Relaxed structures: Ba4Se3Te

A uniaxial stress strained Ba4Se3Te along [110]. Positive strain is tensile. The atoms and the rest of the lattice relaxed, so that the only stress is the imposed one.

Ba4Se3Te (I4/mmm), relaxed in r2SCAN (our DFT code):
{"group": "I4/mmm", "cell": {"a": 6.767, "c": 13.493}, "sites": [["Ba", "4c", 0, 0.5, 0], ["Ba", "4e", 0, 0, 0.2583], ["Se", "2b", 0, 0, 0.5], ["Se", "4d", 0, 0.5, 0.25], ["Te", "2a", 0, 0, 0]]}

Ba4Se3Te (I4/mmm), relaxed in PBEsol (our DFT code):
{"group": "I4/mmm", "cell": {"a": 6.662, "c": 13.286}, "sites": [["Ba", "4c", 0, 0.5, 0], ["Ba", "4e", 0, 0, 0.2582], ["Se", "2b", 0, 0, 0.5], ["Se", "4d", 0, 0.5, 0.25], ["Te", "2a", 0, 0, 0]]}

Ba4Se3Te (I4/mmm), relaxed in WC (GPAW):
{"group": "I4/mmm", "cell": {"a": 6.676, "c": 13.316}, "sites": [["Ba", "4c", 0, 0.5, 0], ["Ba", "4e", 0, 0, 0.2581], ["Se", "2b", 0, 0, 0.5], ["Se", "4d", 0, 0.5, 0.25], ["Te", "2a", 0, 0, 0]]}

Ba4Se3Te (I4/mmm), relaxed in r2SCAN+D3(BJ) (our DFT code):
{"group": "I4/mmm", "cell": {"a": 6.729, "c": 13.419}, "sites": [["Ba", "4c", 0, 0.5, 0], ["Ba", "4e", 0, 0, 0.2583], ["Se", "2b", 0, 0, 0.5], ["Se", "4d", 0, 0.5, 0.25], ["Te", "2a", 0, 0, 0]]}

Ba4Se3Te (I4/mmm), -0.5% uniaxial strain along [110], relaxed in r2SCAN (our DFT code):
{"group": "Fmmm", "cell": {"a": 9.523, "b": 9.595, "c": 13.498}, "sites": [["Ba", "8e", 0.25, 0.25, 0], ["Ba", "8i", 0, 0, 0.2583], ["Se", "4b", 0, 0, 0.5], ["Se", "8f", 0.25, 0.25, 0.25], ["Te", "4a", 0, 0, 0]]}

Ba4Se3Te (I4/mmm), -0.5% uniaxial strain along [110], relaxed in PBEsol (our DFT code):
{"group": "Fmmm", "cell": {"a": 9.375, "b": 9.448, "c": 13.29}, "sites": [["Ba", "8e", 0.25, 0.25, 0], ["Ba", "8i", 0, 0, 0.2582], ["Se", "4b", 0, 0, 0.5], ["Se", "8f", 0.25, 0.25, 0.25], ["Te", "4a", 0, 0, 0]]}

Ba4Se3Te (I4/mmm), -0.5% uniaxial strain along [110], relaxed in WC (GPAW):
{"group": "Fmmm", "cell": {"a": 9.394, "b": 9.468, "c": 13.319}, "sites": [["Ba", "8e", 0.25, 0.25, 0], ["Ba", "8i", 0, 0, 0.2581], ["Se", "4b", 0, 0, 0.5], ["Se", "8f", 0.25, 0.25, 0.25], ["Te", "4a", 0, 0, 0]]}

Ba4Se3Te (I4/mmm), +0.5% uniaxial strain along [110], relaxed in r2SCAN (our DFT code):
{"group": "Fmmm", "cell": {"a": 9.546, "b": 9.618, "c": 13.488}, "sites": [["Ba", "8e", 0.25, 0.25, 0], ["Ba", "8i", 0, 0, 0.2583], ["Se", "4b", 0, 0, 0.5], ["Se", "8f", 0.25, 0.25, 0.25], ["Te", "4a", 0, 0, 0]]}

Ba4Se3Te (I4/mmm), +0.5% uniaxial strain along [110], relaxed in PBEsol (our DFT code):
{"group": "Fmmm", "cell": {"a": 9.396, "b": 9.469, "c": 13.281}, "sites": [["Ba", "8e", 0.25, 0.25, 0], ["Ba", "8i", 0, 0, 0.2582], ["Se", "4b", 0, 0, 0.5], ["Se", "8f", 0.25, 0.25, 0.25], ["Te", "4a", 0, 0, 0]]}

Ba4Se3Te (I4/mmm), +0.5% uniaxial strain along [110], relaxed in WC (GPAW):
{"group": "Fmmm", "cell": {"a": 9.415, "b": 9.489, "c": 13.312}, "sites": [["Ba", "8e", 0.25, 0.25, 0], ["Ba", "8i", 0, 0, 0.2581], ["Se", "4b", 0, 0, 0.5], ["Se", "8f", 0.25, 0.25, 0.25], ["Te", "4a", 0, 0, 0]]}

Ba4Se3Te (I4/mmm), +1% uniaxial strain along [110], relaxed in r2SCAN (our DFT code):
{"group": "Fmmm", "cell": {"a": 9.523, "b": 9.666, "c": 13.482}, "sites": [["Ba", "8e", 0.25, 0.25, 0], ["Ba", "8i", 0, 0, 0.2584], ["Se", "4b", 0, 0, 0.5], ["Se", "8f", 0.25, 0.25, 0.25], ["Te", "4a", 0, 0, 0]]}

Ba4Se3Te (I4/mmm), +1% uniaxial strain along [110], relaxed in PBEsol (our DFT code):
{"group": "Fmmm", "cell": {"a": 9.371, "b": 9.516, "c": 13.277}, "sites": [["Ba", "8e", 0.25, 0.25, 0], ["Ba", "8i", 0, 0, 0.2582], ["Se", "4b", 0, 0, 0.5], ["Se", "8f", 0.25, 0.25, 0.25], ["Te", "4a", 0, 0, 0]]}

Ba4Se3Te (I4/mmm), +1% uniaxial strain along [110], relaxed in WC (GPAW):
{"group": "Fmmm", "cell": {"a": 9.389, "b": 9.536, "c": 13.307}, "sites": [["Ba", "8e", 0.25, 0.25, 0], ["Ba", "8i", 0, 0, 0.2581], ["Se", "4b", 0, 0, 0.5], ["Se", "8f", 0.25, 0.25, 0.25], ["Te", "4a", 0, 0, 0]]}

Ba4Se3Te (I4/mmm), +1% uniaxial strain along [110], relaxed in r2SCAN+D3(BJ) (our DFT code):
{"group": "Fmmm", "cell": {"a": 9.466, "b": 9.612, "c": 13.41}, "sites": [["Ba", "8e", 0.25, 0.25, 0], ["Ba", "8i", 0, 0, 0.2583], ["Se", "4b", 0, 0, 0.5], ["Se", "8f", 0.25, 0.25, 0.25], ["Te", "4a", 0, 0, 0]]}

Ba4Se3Te (I4/mmm), +1% uniaxial strain along [110], other dimensions held, relaxed in r2SCAN (our DFT code):
{"group": "Fmmm", "cell": {"a": 9.571, "b": 9.666, "c": 13.493}, "sites": [["Ba", "8e", 0.25, 0.25, 0], ["Ba", "8i", 0, 0, 0.2584], ["Se", "4b", 0, 0, 0.5], ["Se", "8f", 0.25, 0.25, 0.25], ["Te", "4a", 0, 0, 0]]}

Ba4Se3Te (I4/mmm), +1% uniaxial strain along [110], other dimensions held, relaxed in PBEsol (our DFT code):
{"group": "Fmmm", "cell": {"a": 9.422, "b": 9.516, "c": 13.286}, "sites": [["Ba", "8e", 0.25, 0.25, 0], ["Ba", "8i", 0, 0, 0.2582], ["Se", "4b", 0, 0, 0.5], ["Se", "8f", 0.25, 0.25, 0.25], ["Te", "4a", 0, 0, 0]]}

Ba4Se3Te (I4/mmm), +1% uniaxial strain along [110], other dimensions held, relaxed in WC (GPAW):
{"group": "Fmmm", "cell": {"a": 9.442, "b": 9.536, "c": 13.316}, "sites": [["Ba", "8e", 0.25, 0.25, 0], ["Ba", "8i", 0, 0, 0.2581], ["Se", "4b", 0, 0, 0.5], ["Se", "8f", 0.25, 0.25, 0.25], ["Te", "4a", 0, 0, 0]]}
